Relaxed structures: TiSn2S6

The amount of Sb in TiSn2S6 was varied, by putting it in place of one Sn atom in cells of 27 and 18 atoms. In each cell the atoms and the lattice relaxed.

Sb substituting for Sn in TiSn2S6 (P-31m), 16.7% Sb, relaxed in r2SCAN+D3(BJ) (VASP):
{"group": "R32", "cell": {"a": 10.82, "c": 17.553}, "sites": [["S", "18f", 0.1053, 0.225, 0.0812], ["S", "18f", 0.1071, 0.5478, 0.0821], ["S", "18f", 0.1072, 0.5484, 0.4145], ["Sb", "3a", 0, 0, 0], ["Sn", "6c", 0, 0, 0.3334], ["Sn", "9d", 0, 0.666, 0], ["Ti", "9d", 0, 0.3361, 0]]}

Sb substituting for Sn in TiSn2S6 (P-31m), 16.7% Sb, relaxed in rev-vdW-DF2 (Quantum ESPRESSO):
{"group": "R32", "cell": {"a": 10.884, "c": 17.429}, "sites": [["S", "18f", 0.1047, 0.2267, 0.0828], ["S", "18f", 0.1062, 0.5467, 0.4162], ["S", "18f", 0.1063, 0.5461, 0.0836], ["Sb", "3a", 0, 0, 0], ["Sn", "6c", 0, 0, 0.3329], ["Sn", "9d", 0, 0.6662, 0], ["Ti", "9d", 0, 0.3366, 0]]}

Sb substituting for Sn in TiSn2S6 (P-31m), 25% Sb, relaxed in r2SCAN+D3(BJ) (VASP):
{"group": "P312", "cell": {"a": 6.252, "c": 11.692}, "sites": [["S", "6l", 0.0002, 0.32, 0.1223], ["S", "6l", 0.3221, 0.0002, 0.6222], ["Sb", "1c", "1/3", "2/3", 0], ["Sn", "1d", "1/3", "2/3", 0.5], ["Sn", "1e", "2/3", "1/3", 0], ["Sn", "1f", "2/3", "1/3", 0.5], ["Ti", "1a", 0, 0, 0], ["Ti", "1b", 0, 0, 0.5]]}

Sb substituting for Sn in TiSn2S6 (P-31m), 25% Sb, relaxed in rev-vdW-DF2 (Quantum ESPRESSO):
{"group": "P312", "cell": {"a": 6.294, "c": 11.58}, "sites": [["S", "6l", 0.317, 0.0012, 0.1251], ["S", "6l", 0.3195, 0.0003, 0.6247], ["Sb", "1c", "1/3", "2/3", 0], ["Sn", "1d", "1/3", "2/3", 0.5], ["Sn", "1e", "2/3", "1/3", 0], ["Sn", "1f", "2/3", "1/3", 0.5], ["Ti", "1a", 0, 0, 0], ["Ti", "1b", 0, 0, 0.5]]}
